Relaxed structures: LiPd2

Superlattices of LiPd2 and LiAu2 were built with (001) interfaces. Each has n planes of Pd and then n of Au, and n was varied. Each stands free: its atoms and lattice relaxed, so the two kinds of layer share one in-plane lattice. The two pure crystals are given unstrained, in the same structure.

LiPd2 (Fd-3m), relaxed in MS0 (VASP):
{"group": "Fd-3m", "origin": 2, "cell": {"a": 7.275}, "sites": [["Li", "8b", 0.125, 0.125, 0.625], ["Pd", "16c", 0, 0, 0]]}

LiPd2 (Fd-3m), relaxed in BLYP (SIESTA):
{"group": "Fd-3m", "origin": 2, "cell": {"a": 7.538}, "sites": [["Li", "8b", 0.125, 0.125, 0.625], ["Pd", "16c", 0, 0, 0]]}

LiPdAu (Imma), 1 + 1 superlattice, relaxed in PBEsol (VASP):
{"group": "Imma", "cell": {"a": 5.231, "b": 5.377, "c": 7.456}, "sites": [["Au", "4b", 0, 0, 0.5], ["Li", "4e", 0, 0.25, 0.8835], ["Pd", "4c", 0.25, 0.25, 0.25]]}

LiPdAu (Imma), 1 + 1 superlattice, relaxed in MS0 (VASP):
{"group": "Imma", "cell": {"a": 5.217, "b": 5.345, "c": 7.43}, "sites": [["Au", "4b", 0, 0, 0.5], ["Li", "4e", 0, 0.25, 0.8841], ["Pd", "4c", 0.25, 0.25, 0.25]]}

LiPdAu (Imma), 1 + 1 superlattice, relaxed in BLYP (SIESTA):
{"group": "Imma", "cell": {"a": 5.416, "b": 5.639, "c": 7.615}, "sites": [["Au", "4b", 0, 0, 0.5], ["Li", "4e", 0, 0.25, 0.8912], ["Pd", "4c", 0.25, 0.25, 0.25]]}

LiPdAu (P-4m2), 2 + 2 superlattice, relaxed in PBEsol (VASP):
{"group": "P-4m2", "cell": {"a": 5.293, "c": 7.512}, "sites": [["Au", "4k", 0.2505, 0.5, 0.8685], ["Li", "1a", 0, 0, 0], ["Li", "1c", 0.5, 0.5, 0.5], ["Li", "2g", 0, 0.5, 0.2803], ["Pd", "4j", 0, 0.2502, 0.6198]]}

LiPdAu (P-4m2), 2 + 2 superlattice, relaxed in MS0 (VASP):
{"group": "P-4m2", "cell": {"a": 5.267, "c": 7.472}, "sites": [["Au", "4k", 0.2504, 0.5, 0.8691], ["Li", "1a", 0, 0, 0], ["Li", "1c", 0.5, 0.5, 0.5], ["Li", "2g", 0, 0.5, 0.2686], ["Pd", "4j", 0, 0.2505, 0.6199]]}

LiPdAu (P-4m2), 2 + 2 superlattice, relaxed in BLYP (SIESTA):
{"group": "P-4m2", "cell": {"a": 5.491, "c": 7.791}, "sites": [["Au", "4k", 0.2513, 0.5, 0.865], ["Li", "1a", 0, 0, 0], ["Li", "1c", 0.5, 0.5, 0.5], ["Li", "2g", 0, 0.5, 0.2961], ["Pd", "4j", 0, 0.25, 0.6196]]}

LiAu2 (Fd-3m), relaxed in r2SCAN (VASP):
{"group": "Fd-3m", "origin": 2, "cell": {"a": 7.721}, "sites": [["Au", "16c", 0, 0, 0], ["Li", "8b", 0.125, 0.125, 0.625]]}

LiAu2 (Fd-3m), relaxed in PBEsol (VASP):
{"group": "Fd-3m", "origin": 2, "cell": {"a": 7.663}, "sites": [["Au", "16c", 0, 0, 0], ["Li", "8b", 0.125, 0.125, 0.625]]}

LiAu2 (Fd-3m), relaxed in MS0 (VASP):
{"group": "Fd-3m", "origin": 2, "cell": {"a": 7.606}, "sites": [["Au", "16c", 0, 0, 0], ["Li", "8b", 0.125, 0.125, 0.625]]}

LiAu2 (Fd-3m), relaxed in BLYP (SIESTA):
{"group": "Fd-3m", "origin": 2, "cell": {"a": 7.956}, "sites": [["Au", "16c", 0, 0, 0], ["Li", "8b", 0.125, 0.125, 0.625]]}
